Orthorhombic BeZnSi2P4 from first principles

BeZnSi2P4 was modelled from BeZnSi2P4 (I-4) by rearranging the Si and Zn atoms into a pattern of space group Ama2.

Structure relaxed by r2SCAN in the program VASP. Also run on that structure: the hybrid HSE06 (VASP). Relaxed separately: PBEsol (VASP) and the machine-learned potential PET-MAD-S 1.6.

Computing times, on virtual CPUs of a shared AMD EPYC server
Method | k-points | One run
r2SCAN (VASP) | 5×5×4 | 3 min on 6 CPUs
PBEsol (VASP) | 5×5×4 | 3 min on 1 CPU
HSE06 (VASP) | 3×3×3 | 3.7 min on 16 CPUs
PET-MAD-S 1.6 | n/a | under 1 s on 1 CPU
One run is the wall time to compute the 16-atom cell from scratch, at fixed geometry with those k-points, plus any analysis of its bands, orbitals and charges, which differs between methods.

The formation energy's elemental references include orthorhombic P. The density of states is a broadened average over interpolated bands, and can be 20% or more from the value at the Fermi level itself.

Property | Method and value
Band gap (eV) | r2SCAN gives 0.07, HSE06 gives 0.49, PBEsol gives 0.00
Formation energy (eV/atom) | r2SCAN gives −0.347, PBEsol gives −0.273, PET-MAD-S 1.6 gives −0.367
Volume per atom (Å³) | r2SCAN gives 17.86, PBEsol gives 17.69, PET-MAD-S 1.6 gives 17.92
Bulk modulus (GPa) | PET-MAD-S 1.6 gives 85
Density of states within 0.4 eV of E_F (states/eV per atom) | PBEsol gives 0.08

The r2SCAN gap is so narrow that the bands may be crossed or inverted.

At 0 K, PET-MAD-S 1.6 finds no imaginary vibration in a supercell of 64 atoms. In r2SCAN another ordering, of space group C2, lies 71 meV/atom lower.

data_BeZnSi2P4
_symmetry_space_group_name_H-M 'Ama2'
_symmetry_Int_Tables_number 40
_cell_length_a 7.393
_cell_length_b 7.395
_cell_length_c 10.454
_cell_angle_alpha 90
_cell_angle_beta 90
_cell_angle_gamma 90
loop_
_atom_site_label
_atom_site_fract_x
_atom_site_fract_y
_atom_site_fract_z
Be1 0.25 0.2382 0.7482
Si1 0.25 0.2691 0.2508
Si2 0 0 0.5084
Zn1 0 0 0.9937
P1 0.75 0.0014 0.3713
P2 0.25 0.01 0.8688
P3 0.5043 0.2487 0.1294